Relaxed structures: Mg2CuGa8

In Mg2CuGa8, one Ga atom in 24 (site 1 of 3) was replaced by Si, Cd or In. All runs used one cell of 33 atoms, in which the atoms and the lattice relaxed.

Mg2CuGa8 (Cmmm), relaxed in r2SCAN:
{"group": "Cmmm", "cell": {"a": 5.912, "b": 5.916, "c": 10.881}, "sites": [["Cu", "2a", 0, 0, 0], ["Ga", "4f", 0.25, 0.25, 0.5], ["Ga", "4l", 0, 0.5, 0.3034], ["Ga", "8m", 0.25, 0.25, 0.1288], ["Mg", "4k", 0, 0, 0.3157]]}

Mg2CuGa8 (Cmmm), relaxed in PBEsol:
{"group": "Cmmm", "cell": {"a": 5.848, "b": 5.852, "c": 11.097}, "sites": [["Cu", "2a", 0, 0, 0], ["Ga", "4f", 0.25, 0.25, 0.5], ["Ga", "4l", 0, 0.5, 0.3055], ["Ga", "8m", 0.25, 0.25, 0.1279], ["Mg", "4k", 0, 0, 0.3152]]}

Mg2CuGa8 (Cmmm), relaxed in r2SCAN+D4:
{"group": "Cmmm", "cell": {"a": 5.879, "b": 5.881, "c": 10.814}, "sites": [["Cu", "2a", 0, 0, 0], ["Ga", "4f", 0.25, 0.25, 0.5], ["Ga", "4l", 0, 0.5, 0.3039], ["Ga", "8m", 0.25, 0.25, 0.1292], ["Mg", "4k", 0, 0, 0.3157]]}

Si substituting for Ga (site 1 of 3) in Mg2CuGa8 (Cmmm), 1 in 24, relaxed in r2SCAN:
{"group": "P2/m", "cell": {"a": 5.841, "b": 11.142, "c": 9.21, "beta": 108.43}, "sites": [["Cu", "1c", 0, 0, 0.5], ["Cu", "2m", 0.3335, 0, 0.1658], ["Ga", "1b", 0, 0.5, 0], ["Ga", "2i", 0, 0.129, 0], ["Ga", "2j", 0.5, 0.1291, 0], ["Ga", "2l", 0.5, 0.3023, 0.5], ["Ga", "2n", 0.1719, 0.5, 0.3343], ["Ga", "2n", 0.3284, 0.5, 0.6724], ["Ga", "4o", 0.1656, 0.3056, 0.834], ["Ga", "4o", 0.1665, 0.1284, 0.3324], ["Ga", "4o", 0.3331, 0.1287, 0.6676], ["Mg", "2k", 0, 0.3165, 0.5], ["Mg", "4o", 0.3355, 0.3179, 0.165], ["Si", "1e", 0.5, 0.5, 0]]}

Si substituting for Ga (site 1 of 3) in Mg2CuGa8 (Cmmm), 1 in 24, relaxed in PBEsol:
{"group": "P2/m", "cell": {"a": 5.821, "b": 11.163, "c": 9.192, "beta": 108.43}, "sites": [["Cu", "1c", 0, 0, 0.5], ["Cu", "2m", 0.3333, 0, 0.1659], ["Ga", "1b", 0, 0.5, 0], ["Ga", "2i", 0, 0.1286, 0], ["Ga", "2j", 0.5, 0.1287, 0], ["Ga", "2l", 0.5, 0.304, 0.5], ["Ga", "2n", 0.175, 0.5, 0.336], ["Ga", "2n", 0.3285, 0.5, 0.6728], ["Ga", "4o", 0.166, 0.128, 0.3323], ["Ga", "4o", 0.166, 0.3083, 0.8344], ["Ga", "4o", 0.333, 0.1282, 0.6677], ["Mg", "2k", 0, 0.3157, 0.5], ["Mg", "4o", 0.3351, 0.3172, 0.1652], ["Si", "1e", 0.5, 0.5, 0]]}

Cd substituting for Ga (site 1 of 3) in Mg2CuGa8 (Cmmm), 1 in 24, relaxed in r2SCAN:
{"group": "P2/m", "cell": {"a": 5.943, "b": 10.914, "c": 9.34, "beta": 108.13}, "sites": [["Cd", "1b", 0, 0.5, 0], ["Cu", "1c", 0, 0, 0.5], ["Cu", "2m", 0.3338, 0, 0.168], ["Ga", "1e", 0.5, 0.5, 0], ["Ga", "2i", 0, 0.1273, 0], ["Ga", "2j", 0.5, 0.1278, 0], ["Ga", "2l", 0.5, 0.3038, 0.5], ["Ga", "2n", 0.1834, 0.5, 0.34], ["Ga", "2n", 0.3262, 0.5, 0.6715], ["Ga", "4o", 0.1655, 0.2994, 0.8323], ["Ga", "4o", 0.1657, 0.1288, 0.3337], ["Ga", "4o", 0.3331, 0.1278, 0.6645], ["Mg", "2k", 0, 0.3165, 0.5], ["Mg", "4o", 0.3401, 0.3114, 0.1695]]}

Cd substituting for Ga (site 1 of 3) in Mg2CuGa8 (Cmmm), 1 in 24, relaxed in PBEsol:
{"group": "P2/m", "cell": {"a": 5.909, "b": 10.972, "c": 9.311, "beta": 108.14}, "sites": [["Cd", "1b", 0, 0.5, 0], ["Cu", "1c", 0, 0, 0.5], ["Cu", "2m", 0.3336, 0, 0.1674], ["Ga", "1e", 0.5, 0.5, 0], ["Ga", "2i", 0, 0.1271, 0], ["Ga", "2j", 0.5, 0.1276, 0], ["Ga", "2l", 0.5, 0.3063, 0.5], ["Ga", "2n", 0.1791, 0.5, 0.3396], ["Ga", "2n", 0.3267, 0.5, 0.6704], ["Ga", "4o", 0.1659, 0.1281, 0.3334], ["Ga", "4o", 0.1661, 0.302, 0.832], ["Ga", "4o", 0.3341, 0.1273, 0.6645], ["Mg", "2k", 0, 0.315, 0.5], ["Mg", "4o", 0.3386, 0.312, 0.169]]}

In substituting for Ga (site 1 of 3) in Mg2CuGa8 (Cmmm), 1 in 24, relaxed in r2SCAN:
{"group": "P2/m", "cell": {"a": 5.983, "b": 10.94, "c": 9.335, "beta": 108.13}, "sites": [["Cu", "1c", 0, 0, 0.5], ["Cu", "2m", 0.333, 0, 0.1681], ["Ga", "1e", 0.5, 0.5, 0], ["Ga", "2i", 0, 0.1266, 0], ["Ga", "2j", 0.5, 0.1273, 0], ["Ga", "2l", 0.5, 0.2992, 0.5], ["Ga", "2n", 0.2126, 0.5, 0.3533], ["Ga", "2n", 0.3105, 0.5, 0.6812], ["Ga", "4o", 0.1637, 0.1279, 0.3335], ["Ga", "4o", 0.1661, 0.2954, 0.8321], ["Ga", "4o", 0.3339, 0.1269, 0.6634], ["In", "1b", 0, 0.5, 0], ["Mg", "2k", 0, 0.3173, 0.5], ["Mg", "4o", 0.3419, 0.3099, 0.1714]]}

In substituting for Ga (site 1 of 3) in Mg2CuGa8 (Cmmm), 1 in 24, relaxed in PBEsol:
{"group": "P2/m", "cell": {"a": 5.898, "b": 11.133, "c": 9.274, "beta": 108.18}, "sites": [["Cu", "1c", 0, 0, 0.5], ["Cu", "2m", 0.3332, 0, 0.1676], ["Ga", "1e", 0.5, 0.5, 0], ["Ga", "2i", 0, 0.1262, 0], ["Ga", "2j", 0.5, 0.1265, 0], ["Ga", "2l", 0.5, 0.3033, 0.5], ["Ga", "2n", 0.2013, 0.5, 0.3496], ["Ga", "2n", 0.314, 0.5, 0.6778], ["Ga", "4o", 0.165, 0.2981, 0.8319], ["Ga", "4o", 0.1657, 0.127, 0.3338], ["Ga", "4o", 0.3343, 0.1262, 0.6637], ["In", "1b", 0, 0.5, 0], ["Mg", "2k", 0, 0.3155, 0.5], ["Mg", "4o", 0.3417, 0.3105, 0.1708]]}

In substituting for Ga (site 1 of 3) in Mg2CuGa8 (Cmmm), 1 in 24, relaxed in r2SCAN+D4:
{"group": "P2/m", "cell": {"a": 5.936, "b": 10.887, "c": 9.288, "beta": 108.11}, "sites": [["Cu", "1c", 0, 0, 0.5], ["Cu", "2m", 0.3331, 0, 0.1681], ["Ga", "1e", 0.5, 0.5, 0], ["Ga", "2i", 0, 0.1269, 0], ["Ga", "2j", 0.5, 0.1276, 0], ["Ga", "2l", 0.5, 0.3006, 0.5], ["Ga", "2n", 0.2065, 0.5, 0.3507], ["Ga", "2n", 0.3137, 0.5, 0.6794], ["Ga", "4o", 0.164, 0.1282, 0.3336], ["Ga", "4o", 0.1659, 0.2962, 0.8319], ["Ga", "4o", 0.334, 0.1273, 0.6633], ["In", "1b", 0, 0.5, 0], ["Mg", "2k", 0, 0.317, 0.5], ["Mg", "4o", 0.3418, 0.31, 0.1712]]}
